PtCd5 (P-6m2)

This crystal was built from PtAg5 (P-6m2) by replacing Ag by Cd.

We optimised the atoms and lattice with plane-wave r2SCAN in our DFT code, keeping the symmetry. For comparison we relaxed it with PBEsol (our DFT code).

Computing times, on virtual CPUs of a shared AMD EPYC server
Method | k-points | One run
r2SCAN (our DFT code) | 14×14×3 | 75 s on 1 CPU
PBEsol (our DFT code) | 14×14×3 | 44 s on 1 CPU
SCAN (VASP) | 14×14×3 | not given
r2SCAN-L (VASP) | 14×14×3 | not given
HSE06 (our DFT code) | 11×11×3 | 70 s on 8 CPUs
HISS (our DFT code) | 11×11×3 | 61 s on 8 CPUs
One run is the wall time to compute the 6-atom cell from scratch, at fixed geometry with those k-points, plus any analysis of its bands, orbitals and charges, which differs between methods.

The plasma energy is the unscreened one, from the bands' slopes on the Fermi surface, which was sampled on a fine grid of its own, and not on the k-mesh. It is not the plasmon's energy, which is shifted by transitions between bands. Among metals that have been measured, Drude fits to optical data mostly come within 10% of such values for simple and noble metals. They are up to about 40% lower for transition metals and their compounds, and lower still for strongly correlated ones. The mean over directions is a root mean square. Spin-orbit coupling can matter with Pt: in tests on metals with 5d elements, it lowered the plasma energy by 5% typically and 17% at most. The resistivity is only the part that phonons cause in a perfect, ordered crystal, by the Boltzmann equation with harmonic phonons and no thermal expansion. In tests, half of 74 compounds measured 1.1 to 2 times r2SCAN's value, or 1.2 to 2.1 times PBEsol's, in part from their defects. A quarter measured more, carbides often several times as much, and a few about a third less than was computed. Spin-orbit coupling is left out, and can matter with Pt: in tests with Ta, W, Re, Ir and Pt, leaving it out put the resistivity 4 to 36% low. The mean over directions is the inverse of the mean conductivity, and is near a polycrystal's value.

Formation energy (eV/atom): r2SCAN gives −0.059, PBEsol gives −0.045
Volume per atom (Å³): r2SCAN gives 19.91, PBEsol gives 19.24
Resistivity from phonons at 300 K (mean over directions), in μΩ cm: PBEsol gives 15.0
Drude plasma energy (mean over directions), in eV: r2SCAN gives 6.71, PBEsol gives 6.49

It has no band gap in r2SCAN. It has none in HSE06 or HISS either.

At 0 K, r2SCAN finds an imaginary vibration in a supercell of 300 atoms, which may only come from too few k-points, though PBEsol finds no imaginary vibration in a supercell of 300 atoms.

The crystal is hexagonal (P-6m2). Its primitive cell in fractional coordinates:
a, b, c = 3.103, 3.103, 14.332 Å; α, β, γ = 90°, 90°, 120°
Cd 0.3333 0.6667 0.5
Cd 0 0 0.3243
Cd 0 0 0.6757
Cd 0.3333 0.6667 0.1496
Cd 0.3333 0.6667 0.8504
Pt 0 0 0